Relaxed structures: AlBPSb

Hydrostatic pressure was applied to AlBPSb. The atoms and the lattice relaxed at each pressure.

AlBPSb (P3m1), relaxed in PBEsol+D3(BJ) (SIESTA):
{"group": "P3m1", "cell": {"a": 3.735, "c": 6.307}, "sites": [["Al", "1c", "2/3", "1/3", 0.9807], ["B", "1a", 0, 0, 0.5263], ["P", "1a", 0, 0, 0.8416], ["Sb", "1c", "2/3", "1/3", 0.4013]]}

AlBPSb (P3m1), at 3 GPa, relaxed in PBEsol (VASP):
{"group": "P3m1", "cell": {"a": 3.712, "c": 6.284}, "sites": [["Al", "1c", "2/3", "1/3", 0.9806], ["B", "1a", 0, 0, 0.5269], ["P", "1a", 0, 0, 0.8406], ["Sb", "1c", "2/3", "1/3", 0.4018]]}

AlBPSb (P3m1), at 3 GPa, relaxed in r2SCAN (GPAW):
{"group": "P3m1", "cell": {"a": 3.723, "c": 6.296}, "sites": [["Al", "1c", "2/3", "1/3", 0.9803], ["B", "1a", 0, 0, 0.5265], ["P", "1a", 0, 0, 0.8419], ["Sb", "1c", "2/3", "1/3", 0.4013]]}

AlBPSb (P3m1), at 3 GPa, relaxed in PBEsol+D3(BJ) (SIESTA):
{"group": "P3m1", "cell": {"a": 3.695, "c": 6.252}, "sites": [["Al", "1c", "2/3", "1/3", 0.9818], ["B", "1a", 0, 0, 0.5259], ["P", "1a", 0, 0, 0.8414], ["Sb", "1c", "2/3", "1/3", 0.401]]}

AlBPSb (P3m1), at 6 GPa, relaxed in PBEsol (VASP):
{"group": "P3m1", "cell": {"a": 3.676, "c": 6.234}, "sites": [["Al", "1c", "2/3", "1/3", 0.9816], ["B", "1a", 0, 0, 0.5265], ["P", "1a", 0, 0, 0.8405], ["Sb", "1c", "2/3", "1/3", 0.4014]]}

AlBPSb (P3m1), at 6 GPa, relaxed in r2SCAN (GPAW):
{"group": "P3m1", "cell": {"a": 3.687, "c": 6.245}, "sites": [["Al", "1c", "2/3", "1/3", 0.9813], ["B", "1a", 0, 0, 0.5261], ["P", "1a", 0, 0, 0.8417], ["Sb", "1c", "2/3", "1/3", 0.401]]}

AlBPSb (P3m1), at 6 GPa, relaxed in PBEsol+D3(BJ) (SIESTA):
{"group": "P3m1", "cell": {"a": 3.66, "c": 6.204}, "sites": [["Al", "1c", "2/3", "1/3", 0.9827], ["B", "1a", 0, 0, 0.5255], ["P", "1a", 0, 0, 0.8412], ["Sb", "1c", "2/3", "1/3", 0.4007]]}

AlBPSb (P3m1), at 9 GPa, relaxed in PBEsol (VASP):
{"group": "P3m1", "cell": {"a": 3.644, "c": 6.19}, "sites": [["Al", "1c", "2/3", "1/3", 0.9824], ["B", "1a", 0, 0, 0.5262], ["P", "1a", 0, 0, 0.8403], ["Sb", "1c", "2/3", "1/3", 0.4011]]}

AlBPSb (P3m1), at 9 GPa, relaxed in r2SCAN (GPAW):
{"group": "P3m1", "cell": {"a": 3.655, "c": 6.201}, "sites": [["Al", "1c", "2/3", "1/3", 0.9821], ["B", "1a", 0, 0, 0.5257], ["P", "1a", 0, 0, 0.8415], ["Sb", "1c", "2/3", "1/3", 0.4007]]}

AlBPSb (P3m1), at 9 GPa, relaxed in PBEsol+D3(BJ) (SIESTA):
{"group": "P3m1", "cell": {"a": 3.628, "c": 6.162}, "sites": [["Al", "1c", "2/3", "1/3", 0.9834], ["B", "1a", 0, 0, 0.5253], ["P", "1a", 0, 0, 0.8409], ["Sb", "1c", "2/3", "1/3", 0.4004]]}

AlBPSb (P3m1), at 12 GPa, relaxed in PBEsol (VASP):
{"group": "P3m1", "cell": {"a": 3.614, "c": 6.151}, "sites": [["Al", "1c", "2/3", "1/3", 0.9832], ["B", "1a", 0, 0, 0.526], ["P", "1a", 0, 0, 0.84], ["Sb", "1c", "2/3", "1/3", 0.4008]]}

AlBPSb (P3m1), at 12 GPa, relaxed in r2SCAN (GPAW):
{"group": "P3m1", "cell": {"a": 3.626, "c": 6.161}, "sites": [["Al", "1c", "2/3", "1/3", 0.9828], ["B", "1a", 0, 0, 0.5255], ["P", "1a", 0, 0, 0.8412], ["Sb", "1c", "2/3", "1/3", 0.4005]]}

AlBPSb (P3m1), at 12 GPa, relaxed in PBEsol+D3(BJ) (SIESTA):
{"group": "P3m1", "cell": {"a": 3.599, "c": 6.124}, "sites": [["Al", "1c", "2/3", "1/3", 0.9842], ["B", "1a", 0, 0, 0.5251], ["P", "1a", 0, 0, 0.8406], ["Sb", "1c", "2/3", "1/3", 0.4001]]}
